Crystal record: KS3Cl (R3m)

This crystal was modelled from CsO3Br (R3m) by replacing Cs by K, then replacing Br by Cl, then replacing O by S.

The geometry is from PBEsol (VASP, 520 eV cutoff) under symmetry constraints. Single-point runs followed with rSCAN (GPAW). Values from the machine-learned potential MACE-MPA-0 follow a separate relaxation.

Computing times, on virtual CPUs of a shared server
Method | k-points | One run
PBEsol (VASP) | 6×6×6 | not given
rSCAN (GPAW) | 6×6×6 | 4.1 min on 2 CPUs
MACE-MPA-0 | n/a | under 1 s on 1 CPU
One run is the wall time to compute the 5-atom cell from scratch, at fixed geometry with those k-points, plus any analysis of its bands, orbitals and charges, which differs between methods.

An atom moved by 1.2 Å as the cell relaxed, so its bonds may not be those that it was built with. A machine-learned potential finds that this structure, once disturbed, distorts and gains at least 124 meV per atom. The formation energy's elemental references include the S8 molecule.

The crystal is trigonal (R3m). Its primitive cell in fractional coordinates:
a, b, c = 5.195, 5.195, 5.195 Å; α, β, γ = 87.19°, 87.19°, 87.19°
S 0.9336 0.6389 0.6389
S 0.6389 0.6389 0.9336
S 0.6389 0.9336 0.6389
Cl 0.365 0.365 0.365
K 0.0528 0.0528 0.0528

K has 1 Cl at 2.94 and 3 S at 3.22 Å.

At 0 K, PBEsol finds it unstable, with imaginary vibration at the zone centre (down to 66i cm⁻¹).

Property | PBEsol | MACE-MPA-0 | rSCAN
Band gap (eV) | 1.38 | n/a | 1.61
Formation energy (eV/atom) | −0.373 | −0.313 | n/a
Volume per atom (Å³) | 27.95 | 30.64 | n/a
Long-wavelength refractive index | 2.04 | n/a | n/a
Highest TO phonon at Γ (cm⁻¹) | 528 | 475 | n/a

In PBEsol the gap is indirect; the valence edge is mainly S p; the conduction edge is mainly S p.